Relaxed structures: ZnS

In ZnS, one Zn atom in 24 was replaced by C, V or Re. All runs used one cell of 48 atoms, in which the atoms and the lattice relaxed.

C substituting for Zn in ZnS (P63mc), 1 in 24, relaxed in r2SCAN:
{"group": "R3", "cell": {"a": 13.001, "c": 19.002}, "sites": [["C", "3a", 0, 0, 0.6373], ["S", "3a", 0, 0, 0.1261], ["S", "3a", 0, 0, 0.4504], ["S", "3a", 0, 0, 0.7997], ["S", "9b", 0.0004, 0.6677, 0.9574], ["S", "9b", 0.001, 0.1351, 0.6196], ["S", "9b", 0.0043, 0.501, 0.4602], ["S", "9b", 0.0069, 0.176, 0.2902], ["S", "9b", 0.1644, 0.4898, 0.6299], ["S", "9b", 0.1658, 0.8314, 0.1241], ["S", "9b", 0.1665, 0.3367, 0.4574], ["Zn", "3a", 0, 0, 0.0021], ["Zn", "3a", 0, 0, 0.3282], ["Zn", "9b", 0.0002, 0.1686, 0.1668], ["Zn", "9b", 0.0013, 0.1651, 0.4966], ["Zn", "9b", 0.0023, 0.6681, 0.5006], ["Zn", "9b", 0.0144, 0.51, 0.3382], ["Zn", "9b", 0.1622, 0.0014, 0.8406], ["Zn", "9b", 0.1655, 0.3344, 0.0015], ["Zn", "9b", 0.1707, 0.8245, 0.3351]]}

C substituting for Zn in ZnS (P63mc), 1 in 24, relaxed in PBEsol:
{"group": "R3", "cell": {"a": 12.918, "c": 18.883}, "sites": [["C", "3a", 0, 0, 0.4679], ["S", "3a", 0, 0, 0.2844], ["S", "3a", 0, 0, 0.6295], ["S", "3a", 0, 0, 0.9598], ["S", "9b", 0.0001, 0.6674, 0.7908], ["S", "9b", 0.0011, 0.1355, 0.4529], ["S", "9b", 0.0045, 0.501, 0.2938], ["S", "9b", 0.0069, 0.1761, 0.1239], ["S", "9b", 0.1649, 0.4903, 0.4631], ["S", "9b", 0.1656, 0.8316, 0.9574], ["S", "9b", 0.1668, 0.3372, 0.2909], ["Zn", "3a", 0, 0, 0.162], ["Zn", "3a", 0, 0, 0.836], ["Zn", "9b", 0.0001, 0.1686, 0.0005], ["Zn", "9b", 0.0013, 0.1657, 0.3298], ["Zn", "9b", 0.0022, 0.6681, 0.334], ["Zn", "9b", 0.0146, 0.5098, 0.1718], ["Zn", "9b", 0.1611, 0.0013, 0.6739], ["Zn", "9b", 0.1656, 0.3341, 0.8347], ["Zn", "9b", 0.1714, 0.8246, 0.1687]]}

C substituting for Zn in ZnS (P63mc), 1 in 24, relaxed in r2SCAN+D3(BJ):
{"group": "R3", "cell": {"a": 12.931, "c": 18.904}, "sites": [["C", "3a", 0, 0, 0.6366], ["S", "3a", 0, 0, 0.1261], ["S", "3a", 0, 0, 0.4506], ["S", "3a", 0, 0, 0.7983], ["S", "9b", 0.0002, 0.6675, 0.9574], ["S", "9b", 0.001, 0.1355, 0.6197], ["S", "9b", 0.0043, 0.501, 0.4603], ["S", "9b", 0.007, 0.1762, 0.2903], ["S", "9b", 0.1645, 0.4898, 0.6298], ["S", "9b", 0.1656, 0.8313, 0.1241], ["S", "9b", 0.1665, 0.3368, 0.4574], ["Zn", "3a", 0, 0, 0.0022], ["Zn", "3a", 0, 0, 0.3283], ["Zn", "9b", 0.0002, 0.1686, 0.1669], ["Zn", "9b", 0.0013, 0.1654, 0.4967], ["Zn", "9b", 0.0024, 0.6682, 0.5007], ["Zn", "9b", 0.0149, 0.51, 0.3383], ["Zn", "9b", 0.1619, 0.0014, 0.8406], ["Zn", "9b", 0.1656, 0.3343, 0.0014], ["Zn", "9b", 0.1713, 0.8246, 0.3351]]}

V substituting for Zn in ZnS (P63mc), 1 in 24, spin-polarized, relaxed in r2SCAN:
{"group": "R3", "cell": {"a": 13.223, "c": 18.716}, "sites": [["S", "3a", 0, 0, 0.1251], ["S", "3a", 0, 0, 0.4607], ["S", "3a", 0, 0, 0.7895], ["S", "9b", 0.0001, 0.6666, 0.2917], ["S", "9b", 0.0009, 0.5006, 0.7916], ["S", "9b", 0.0012, 0.1662, 0.9578], ["S", "9b", 0.1598, 0.4931, 0.2914], ["S", "9b", 0.1661, 0.0013, 0.2922], ["S", "9b", 0.1664, 0.8327, 0.4584], ["S", "9b", 0.1668, 0.3338, 0.7918], ["V", "3a", 0, 0, 0.6608], ["Zn", "3a", 0, 0, 0.0002], ["Zn", "3a", 0, 0, 0.3351], ["Zn", "9b", 0.0002, 0.166, 0.8328], ["Zn", "9b", 0.0003, 0.6668, 0.8335], ["Zn", "9b", 0.0005, 0.5004, 0.6666], ["Zn", "9b", 0.0028, 0.5018, 0.0004], ["Zn", "9b", 0.1645, 0.4978, 0.1665], ["Zn", "9b", 0.1663, 0.0002, 0.1672], ["Zn", "9b", 0.1681, 0.8316, 0.667]]}

V substituting for Zn in ZnS (P63mc), 1 in 24, spin-polarized, relaxed in PBEsol:
{"group": "R3", "cell": {"a": 13.132, "c": 18.591}, "sites": [["S", "3a", 0, 0, 0.2937], ["S", "3a", 0, 0, 0.6213], ["S", "3a", 0, 0, 0.9583], ["S", "9b", 0, 0.6666, 0.1251], ["S", "9b", 0.0007, 0.5004, 0.625], ["S", "9b", 0.0009, 0.1662, 0.7909], ["S", "9b", 0.1616, 0.4948, 0.1253], ["S", "9b", 0.1663, 0.0011, 0.1255], ["S", "9b", 0.1664, 0.8329, 0.2919], ["S", "9b", 0.1668, 0.3338, 0.6251], ["V", "3a", 0, 0, 0.4943], ["Zn", "3a", 0, 0, 0.1682], ["Zn", "3a", 0, 0, 0.8335], ["Zn", "9b", 0.0003, 0.1658, 0.6659], ["Zn", "9b", 0.0003, 0.6668, 0.6668], ["Zn", "9b", 0.0005, 0.5004, 0.5], ["Zn", "9b", 0.0025, 0.5017, 0.8338], ["Zn", "9b", 0.165, 0.4982, 0.0002], ["Zn", "9b", 0.1664, 0.0002, 0.0005], ["Zn", "9b", 0.1678, 0.8317, 0.5003]]}

V substituting for Zn in ZnS (P63mc), 1 in 24, spin-polarized, relaxed in r2SCAN+D3(BJ):
{"group": "R3", "cell": {"a": 13.153, "c": 18.621}, "sites": [["S", "3a", 0, 0, 0.125], ["S", "3a", 0, 0, 0.4608], ["S", "3a", 0, 0, 0.7891], ["S", "9b", 0, 0.6665, 0.2917], ["S", "9b", 0.0009, 0.5006, 0.7916], ["S", "9b", 0.0011, 0.1661, 0.9577], ["S", "9b", 0.1596, 0.4929, 0.2914], ["S", "9b", 0.1661, 0.0013, 0.2923], ["S", "9b", 0.1664, 0.8327, 0.4584], ["S", "9b", 0.1668, 0.3339, 0.7919], ["V", "3a", 0, 0, 0.6603], ["Zn", "3a", 0, 0, 0.0002], ["Zn", "3a", 0, 0, 0.3353], ["Zn", "9b", 0.0002, 0.1658, 0.8327], ["Zn", "9b", 0.0003, 0.6668, 0.8335], ["Zn", "9b", 0.0006, 0.5004, 0.6666], ["Zn", "9b", 0.0029, 0.5019, 0.0004], ["Zn", "9b", 0.1645, 0.4977, 0.1666], ["Zn", "9b", 0.1663, 0.0001, 0.1673], ["Zn", "9b", 0.1681, 0.8315, 0.6671]]}

Re substituting for Zn in ZnS (P63mc), 1 in 24, spin-polarized, relaxed in r2SCAN:
{"group": "R3", "cell": {"a": 13.204, "c": 18.698}, "sites": [["Re", "3a", 0, 0, 0.6609], ["S", "3a", 0, 0, 0.1251], ["S", "3a", 0, 0, 0.4604], ["S", "3a", 0, 0, 0.7851], ["S", "9b", 0.0003, 0.6667, 0.2918], ["S", "9b", 0.0007, 0.1661, 0.9573], ["S", "9b", 0.0007, 0.5004, 0.7917], ["S", "9b", 0.1652, 0.4984, 0.2927], ["S", "9b", 0.1665, 0.8328, 0.4587], ["S", "9b", 0.1666, 0.0009, 0.2922], ["S", "9b", 0.1669, 0.8331, 0.7917], ["Zn", "3a", 0, 0, 0.0003], ["Zn", "3a", 0, 0, 0.3349], ["Zn", "9b", 0.0004, 0.6668, 0.8336], ["Zn", "9b", 0.0004, 0.1653, 0.8322], ["Zn", "9b", 0.0007, 0.5007, 0.6667], ["Zn", "9b", 0.0018, 0.5013, 0.0007], ["Zn", "9b", 0.165, 0.4982, 0.167], ["Zn", "9b", 0.1665, 0.0003, 0.1672], ["Zn", "9b", 0.1676, 0.8321, 0.667]]}

Re substituting for Zn in ZnS (P63mc), 1 in 24, spin-polarized, relaxed in PBEsol:
{"group": "R3", "cell": {"a": 13.118, "c": 18.586}, "sites": [["Re", "3a", 0, 0, 0.6605], ["S", "3a", 0, 0, 0.1251], ["S", "3a", 0, 0, 0.4604], ["S", "3a", 0, 0, 0.784], ["S", "9b", 0.0004, 0.6667, 0.2918], ["S", "9b", 0.0006, 0.1661, 0.9573], ["S", "9b", 0.0008, 0.5004, 0.7917], ["S", "9b", 0.1661, 0.4992, 0.2929], ["S", "9b", 0.1665, 0.8328, 0.4588], ["S", "9b", 0.1667, 0.0009, 0.2922], ["S", "9b", 0.1668, 0.8331, 0.7917], ["Zn", "3a", 0, 0, 0.0004], ["Zn", "3a", 0, 0, 0.3348], ["Zn", "9b", 0.0004, 0.6668, 0.8337], ["Zn", "9b", 0.0004, 0.1649, 0.8322], ["Zn", "9b", 0.0008, 0.5008, 0.6667], ["Zn", "9b", 0.0018, 0.5013, 0.0009], ["Zn", "9b", 0.165, 0.4982, 0.167], ["Zn", "9b", 0.1666, 0.0003, 0.1672], ["Zn", "9b", 0.1676, 0.8321, 0.667]]}

Re substituting for Zn in ZnS (P63mc), 1 in 24, spin-polarized, relaxed in r2SCAN+D3(BJ):
{"group": "R3", "cell": {"a": 13.134, "c": 18.606}, "sites": [["Re", "3a", 0, 0, 0.6605], ["S", "3a", 0, 0, 0.125], ["S", "3a", 0, 0, 0.4607], ["S", "3a", 0, 0, 0.785], ["S", "9b", 0.0003, 0.6667, 0.2918], ["S", "9b", 0.0007, 0.1661, 0.9572], ["S", "9b", 0.0008, 0.5004, 0.7917], ["S", "9b", 0.1646, 0.4979, 0.2926], ["S", "9b", 0.1665, 0.8328, 0.4587], ["S", "9b", 0.1665, 0.0009, 0.2922], ["S", "9b", 0.1669, 0.3338, 0.7917], ["Zn", "3a", 0, 0, 0.0003], ["Zn", "3a", 0, 0, 0.3351], ["Zn", "9b", 0.0004, 0.6668, 0.8337], ["Zn", "9b", 0.0004, 0.1651, 0.8321], ["Zn", "9b", 0.0008, 0.5007, 0.6666], ["Zn", "9b", 0.002, 0.5014, 0.0008], ["Zn", "9b", 0.1648, 0.498, 0.167], ["Zn", "9b", 0.1665, 0.0003, 0.1673], ["Zn", "9b", 0.1677, 0.832, 0.667]]}
